Relaxed structures: ZnS

Biaxial strain was applied to ZnS in the (111) plane. Positive strain is tensile. The atoms and the rest of the lattice relaxed, so that the only stress is the imposed one.

ZnS (F-43m), -0.5% biaxial strain in the (111) plane, relaxed in r2SCAN (VASP):
{"group": "R3m", "cell": {"a": 3.79, "c": 9.36}, "sites": [["S", "3a", 0, 0, 0.7505], ["Zn", "3a", 0, 0, 0.9995]]}

ZnS (F-43m), -0.5% biaxial strain in the (111) plane, relaxed in PBEsol+D3 (GPAW):
{"group": "R3m", "cell": {"a": 3.735, "c": 9.226}, "sites": [["S", "3a", 0, 0, 0.2494], ["Zn", "3a", 0, 0, 0.0006]]}

ZnS (F-43m), -0.5% biaxial strain in the (111) plane, relaxed in MS-PBEl (VASP) (doubtful: the pseudopotential, basis or grid may have caused an error):
{"group": "R3m", "cell": {"a": 3.831, "c": 9.447}, "sites": [["S", "3a", 0, 0, 0.7502], ["Zn", "3a", 0, 0, 0.9998]]}

ZnS (F-43m), -0.5% biaxial strain in the (111) plane, relaxed in LDA (SIESTA):
{"group": "R3m", "cell": {"a": 3.752, "c": 9.27}, "sites": [["S", "3a", 0, 0, 0.2494], ["Zn", "3a", 0, 0, 0.0006]]}

ZnS (F-43m), +0.5% biaxial strain in the (111) plane, relaxed in r2SCAN (VASP):
{"group": "R3m", "cell": {"a": 3.828, "c": 9.299}, "sites": [["S", "3a", 0, 0, 0.7495], ["Zn", "3a", 0, 0, 0.0005]]}

ZnS (F-43m), +0.5% biaxial strain in the (111) plane, relaxed in PBEsol+D3 (GPAW):
{"group": "R3m", "cell": {"a": 3.772, "c": 9.162}, "sites": [["S", "3a", 0, 0, 0.7494], ["Zn", "3a", 0, 0, 0.0006]]}

ZnS (F-43m), +0.5% biaxial strain in the (111) plane, relaxed in MS-PBEl (VASP) (doubtful: the pseudopotential, basis or grid may have caused an error):
{"group": "R3m", "cell": {"a": 3.869, "c": 9.41}, "sites": [["S", "3a", 0, 0, 0.7499], ["Zn", "3a", 0, 0, 0.0001]]}

ZnS (F-43m), +0.5% biaxial strain in the (111) plane, relaxed in LDA (SIESTA):
{"group": "R3m", "cell": {"a": 3.79, "c": 9.203}, "sites": [["S", "3a", 0, 0, 0.2506], ["Zn", "3a", 0, 0, 0.9994]]}

ZnS (F-43m), +1% biaxial strain in the (111) plane, relaxed in r2SCAN (VASP):
{"group": "R3m", "cell": {"a": 3.847, "c": 9.269}, "sites": [["S", "3a", 0, 0, 0.749], ["Zn", "3a", 0, 0, 0.001]]}

ZnS (F-43m), +1% biaxial strain in the (111) plane, relaxed in PBEsol+D3 (GPAW):
{"group": "R3m", "cell": {"a": 3.791, "c": 9.13}, "sites": [["S", "3a", 0, 0, 0.7489], ["Zn", "3a", 0, 0, 0.0011]]}

ZnS (F-43m), +1% biaxial strain in the (111) plane, relaxed in MS-PBEl (VASP) (doubtful: the pseudopotential, basis or grid may have caused an error):
{"group": "R3m", "cell": {"a": 3.888, "c": 9.388}, "sites": [["S", "3a", 0, 0, 0.7497], ["Zn", "3a", 0, 0, 0.0003]]}

ZnS (F-43m), +1% biaxial strain in the (111) plane, relaxed in LDA (SIESTA):
{"group": "R3m", "cell": {"a": 3.809, "c": 9.172}, "sites": [["S", "3a", 0, 0, 0.7489], ["Zn", "3a", 0, 0, 0.0011]]}

ZnS (F-43m), +1% biaxial strain in the (111) plane, other dimensions held, relaxed in r2SCAN (VASP):
{"group": "R3m", "cell": {"a": 3.847, "c": 9.33}, "sites": [["S", "3a", 0, 0, 0.7494], ["Zn", "3a", 0, 0, 0.0006]]}

ZnS (F-43m), +1% biaxial strain in the (111) plane, other dimensions held, relaxed in PBEsol+D3 (GPAW):
{"group": "R3m", "cell": {"a": 3.791, "c": 9.194}, "sites": [["S", "3a", 0, 0, 0.7493], ["Zn", "3a", 0, 0, 0.0007]]}

ZnS (F-43m), +1% biaxial strain in the (111) plane, other dimensions held, relaxed in MS-PBEl (VASP) (doubtful: the pseudopotential, basis or grid may have caused an error):
{"group": "R3m", "cell": {"a": 3.888, "c": 9.43}, "sites": [["S", "3a", 0, 0, 0.7499], ["Zn", "3a", 0, 0, 0.0001]]}

ZnS (F-43m), +1% biaxial strain in the (111) plane, other dimensions held, relaxed in LDA (SIESTA):
{"group": "R3m", "cell": {"a": 3.809, "c": 9.237}, "sites": [["S", "3a", 0, 0, 0.7493], ["Zn", "3a", 0, 0, 0.0007]]}
